Relaxed structures: Na2MgSe2

In Na2MgSe2, one Se atom in 12 was replaced by P or As. All runs used one cell of 30 atoms, in which the atoms and the lattice relaxed.

Na2MgSe2 (Ibam), relaxed in r2SCAN (VASP):
{"group": "Ibam", "cell": {"a": 7.001, "b": 11.383, "c": 6.321}, "sites": [["Mg", "4a", 0, 0, 0.25], ["Na", "8j", 0.1363, 0.3592, 0.5], ["Se", "8j", 0.2232, 0.1122, 0.5]]}

P substituting for Se in Na2MgSe2 (Ibam), 1 in 12, spin-polarized, relaxed in r2SCAN (VASP):
30
Lattice="0 -6.9754 -0.0609 0 -0.0971 -11.4749 9.4122 -3.4391 5.707" pbc="T T T"
Na 0.091 -4.577 -9.909
Na 6.265 -7.947 -7.449
Na 3.137 -6 -7.351
Na 0.01 -0.972 -7.388
Se 6.281 -5.064 -7.071
Se 3.137 -1.912 -7.017
Mg 1.552 -3.501 -5.764
Mg 4.722 -3.501 -5.764
Mg 7.871 -3.519 -5.787
Se 6.311 -8.935 -4.545
Se 3.137 -5.078 -4.524
Se 9.398 -5.111 -4.478
Na 6.352 -6.063 -4.171
Na 3.137 -7.961 -4.147
Na 3.137 -4.506 -1.76
Na 0.029 -2.533 -1.653
Na 6.246 -2.533 -1.653
Se 9.407 -8.504 -1.364
Se 0.069 -5.428 -1.363
Se 6.205 -5.428 -1.363
Se 3.137 -1.658 -1.27
Mg 7.816 -6.958 -0.08
Mg 1.597 -7.012 -0.033
Mg 4.678 -7.012 -0.033
Se 6.289 -8.55 1.229
Se 9.376 -5.399 1.223
P 3.137 -5.456 1.252
Na 9.335 -9.502 1.536
Na 6.184 -4.48 1.566
Na 3.137 -2.573 1.698

P substituting for Se in Na2MgSe2 (Ibam), 1 in 12, spin-polarized, relaxed in PBEsol (VASP):
30
Lattice="0 -6.994 -0.0646 0 -0.1041 -11.4135 9.384 -3.445 5.6744" pbc="T T T"
Na 0.132 -4.596 -9.863
Na 6.228 -7.971 -7.408
Na 3.128 -6.013 -7.321
Na 0.028 -0.977 -7.343
Se 6.265 -5.086 -7.042
Se 3.128 -1.916 -6.992
Mg 7.848 -3.526 -5.757
Mg 1.549 -3.516 -5.735
Mg 4.707 -3.516 -5.735
Se 6.289 -8.955 -4.523
Se 3.128 -5.105 -4.497
Se 9.365 -5.136 -4.451
Na 6.332 -6.078 -4.158
Na 3.128 -7.993 -4.138
Na 3.128 -4.524 -1.735
Na 0.033 -2.536 -1.637
Na 6.223 -2.536 -1.637
Se 9.375 -8.531 -1.367
Se 0.077 -5.436 -1.363
Se 6.179 -5.436 -1.363
Se 3.128 -1.674 -1.265
Mg 7.792 -6.971 -0.082
Mg 1.596 -7.034 -0.027
Mg 4.66 -7.034 -0.027
Se 6.275 -8.581 1.223
P 3.128 -5.46 1.237
Se 9.351 -5.406 1.216
Na 9.308 -9.523 1.516
Na 6.124 -4.492 1.55
Na 3.128 -2.589 1.67

As substituting for Se in Na2MgSe2 (Ibam), 1 in 12, spin-polarized, relaxed in r2SCAN (VASP):
30
Lattice="0 -6.9916 -0.0725 0 -0.1157 -11.505 9.4303 -3.4379 5.7163" pbc="T T T"
Na 0.084 -4.605 -9.932
Na 6.301 -7.98 -7.493
Na 3.143 -6.039 -7.317
Se 0 -5.09 -7.084
Se 6.287 -5.09 -7.084
Se 3.143 -1.925 -7.019
Mg 1.554 -3.518 -5.776
Mg 4.733 -3.518 -5.776
Mg 7.881 -3.543 -5.806
Se 6.328 -8.971 -4.571
Se 3.143 -5.09 -4.529
Se 9.42 -5.137 -4.511
Na 3.143 -7.984 -4.178
Na 6.37 -6.097 -4.199
Na 3.143 -4.499 -1.777
Na 9.416 -4.427 -1.704
Na 0.023 -2.549 -1.666
Na 6.264 -2.549 -1.666
Se 0.047 -5.448 -1.392
Se 6.24 -5.448 -1.392
Se 3.143 -1.657 -1.293
Mg 1.583 -7.038 -0.081
Mg 4.704 -7.038 -0.081
Mg 7.836 -6.981 -0.089
Se 6.297 -8.575 1.205
Se 9.389 -5.417 1.217
As 3.143 -5.433 1.276
Na 9.347 -9.535 1.517
Na 6.203 -4.489 1.573
Na 3.143 -2.507 1.71

As substituting for Se in Na2MgSe2 (Ibam), 1 in 12, spin-polarized, relaxed in PBEsol (VASP):
30
Lattice="0 -7.0053 -0.0766 0 -0.1233 -11.4539 9.4002 -3.441 5.6887" pbc="T T T"
Na 0.106 -4.627 -9.902
Na 6.232 -8.002 -7.466
Na 0.035 -0.996 -7.389
Na 3.133 -6.041 -7.281
Se 0.001 -5.108 -7.063
Se 6.266 -5.108 -7.063
Se 3.133 -1.924 -6.993
Mg 7.856 -3.546 -5.787
Mg 1.55 -3.53 -5.748
Mg 4.717 -3.53 -5.748
Se 6.307 -8.982 -4.555
Se 9.382 -5.159 -4.492
Se 3.133 -5.113 -4.504
Na 3.133 -8.01 -4.162
Na 6.352 -6.104 -4.19
Na 3.133 -4.519 -1.757
Na 0.013 -2.553 -1.65
Na 6.254 -2.553 -1.65
Se 0.056 -5.453 -1.396
Se 6.211 -5.453 -1.396
Se 3.133 -1.677 -1.286
Mg 1.582 -7.056 -0.08
Mg 4.685 -7.056 -0.08
Mg 7.811 -6.987 -0.098
Se 6.285 -8.6 1.197
Se 9.36 -5.417 1.21
As 3.133 -5.438 1.268
Na 9.315 -9.545 1.499
Na 6.161 -4.504 1.552
Na 3.133 -2.51 1.693
